Relaxed structures: Ga3As2Sb

In Ga3As2Sb, one As atom in 8 (site 1 of 2) was replaced by Si, S or Se. All runs used one cell of 24 atoms, in which the atoms and the lattice relaxed.

Si substituting for As (site 1 of 2) in Ga3As2Sb (P3m1), 1 in 8, relaxed in r2SCAN (VASP):
{"group": "P3m1", "cell": {"a": 8.195, "c": 10.142}, "sites": [["As", "1b", "1/3", "2/3", 0.6759], ["As", "3d", 0.335, 0.1675, 0.675], ["As", "3d", 0.5012, 0.0024, 0.9911], ["Ga", "1a", 0, 0, 0.226], ["Ga", "1b", "1/3", "2/3", 0.9193], ["Ga", "1c", "2/3", "1/3", 0.5958], ["Ga", "3d", 0.0017, 0.5008, 0.2306], ["Ga", "3d", 0.1665, 0.333, 0.5989], ["Ga", "3d", 0.3227, 0.1613, 0.9195], ["Sb", "1c", "2/3", "1/3", 0.3337], ["Sb", "3d", 0.1658, 0.3316, 0.337], ["Si", "1a", 0, 0, 0.9931]]}

S substituting for As (site 1 of 2) in Ga3As2Sb (P3m1), 1 in 8, relaxed in r2SCAN (VASP):
{"group": "P3m1", "cell": {"a": 8.295, "c": 10.053}, "sites": [["As", "1b", "1/3", "2/3", 0.6687], ["As", "3d", 0.0025, 0.5013, 0.9946], ["As", "3d", 0.3306, 0.1653, 0.6733], ["Ga", "1a", 0, 0, 0.233], ["Ga", "1b", "1/3", "2/3", 0.9136], ["Ga", "1c", "2/3", "1/3", 0.6025], ["Ga", "3d", 0.1663, 0.3325, 0.5966], ["Ga", "3d", 0.3393, 0.1696, 0.9169], ["Ga", "3d", 0.5007, 0.0014, 0.238], ["S", "1a", 0, 0, 0.9925], ["Sb", "1c", "2/3", "1/3", 0.3371], ["Sb", "3d", 0.1663, 0.3326, 0.3314]]}

S substituting for As (site 1 of 2) in Ga3As2Sb (P3m1), 1 in 8, relaxed in PBEsol (GPAW):
{"group": "P3m1", "cell": {"a": 8.301, "c": 10.058}, "sites": [["As", "1b", "1/3", "2/3", 0.6675], ["As", "3d", 0.0026, 0.5013, 0.9948], ["As", "3d", 0.3304, 0.1652, 0.6726], ["Ga", "1a", 0, 0, 0.233], ["Ga", "1b", "1/3", "2/3", 0.9134], ["Ga", "1c", "2/3", "1/3", 0.6028], ["Ga", "3d", 0.1662, 0.3323, 0.5957], ["Ga", "3d", 0.3382, 0.1691, 0.9171], ["Ga", "3d", 0.5007, 0.0015, 0.2392], ["S", "1a", 0, 0, 0.9916], ["Sb", "1c", "2/3", "1/3", 0.3383], ["Sb", "3d", 0.1661, 0.3322, 0.3316]]}

Se substituting for As (site 1 of 2) in Ga3As2Sb (P3m1), 1 in 8, relaxed in r2SCAN (VASP):
{"group": "P3m1", "cell": {"a": 8.321, "c": 10.1}, "sites": [["As", "1b", "1/3", "2/3", 0.6705], ["As", "3d", 0.0024, 0.5012, 0.9944], ["As", "3d", 0.3323, 0.1662, 0.6715], ["Ga", "1a", 0, 0, 0.2439], ["Ga", "1b", "1/3", "2/3", 0.9136], ["Ga", "1c", "2/3", "1/3", 0.5992], ["Ga", "3d", 0.167, 0.3339, 0.5976], ["Ga", "3d", 0.3474, 0.1737, 0.9138], ["Ga", "3d", 0.5008, 0.0017, 0.2374], ["Sb", "1c", "2/3", "1/3", 0.3354], ["Sb", "3d", 0.1678, 0.3356, 0.3334], ["Se", "1a", 0, 0, 0.9928]]}
